PdPb3 (Pmmn)

This crystal was modelled from PdSn3 (Pmmn) by replacing Sn by Pb.

r2SCAN: meta-GGA DFT (VASP), gave the structure
PBEsol: plane-wave DFT (GPAW), relaxed for itself
PET-OMat-S: machine-learned potential, relaxed for itself

Computing times, on virtual CPUs of a shared Intel Xeon server
Method | k-points | One run
r2SCAN (VASP) | 10×6×4 | not given
r2SCAN (GPAW) | 10×6×4 | 10 min on 8 CPUs
PBEsol (GPAW) | 10×6×4 | 2.5 min on 8 CPUs
OFR2 (VASP) | 10×6×4 | not given
PET-OMat-S | n/a | under 1 s on 1 CPU
One run is the wall time to compute the 8-atom cell from scratch, at fixed geometry with those k-points, plus any analysis of its bands, orbitals and charges, which differs between methods.

A machine-learned potential finds that this structure, once disturbed, distorts and gains at least 15 meV per atom. The density of states is a broadened average over interpolated bands, and can be 20% or more from the value at the Fermi level itself.

The crystal is orthorhombic (Pmmn). Its primitive cell in extended XYZ format, in Å:
8
Lattice="-3.5787 0 0 0 -6.5735 0 0 0 9.1501" pbc="T T T"
Pd 0 0 1.66
Pd -1.789 -3.287 7.49
Pb 0 -3.287 0.529
Pb -1.789 0 8.622
Pb 0 -4.974 6.049
Pb -1.789 -4.886 3.101
Pb 0 -1.6 6.049
Pb -1.789 -1.687 3.101

Property | Method and value
Formation energy (eV/atom) | r2SCAN gives −0.125, PBEsol gives −0.103, PET-OMat-S gives −0.099
Volume per atom (Å³) | r2SCAN gives 26.91, PBEsol gives 25.78, PET-OMat-S gives 27.71
Density of states at E_F (states/eV per atom) | r2SCAN gives 0.42, PBEsol gives 0.44

It has no band gap in r2SCAN, and the states at the Fermi level are mainly Pb p and Pd d.

At 0 K, PET-OMat-S finds it unstable, with imaginary vibration at the zone centre (down to 27i cm⁻¹).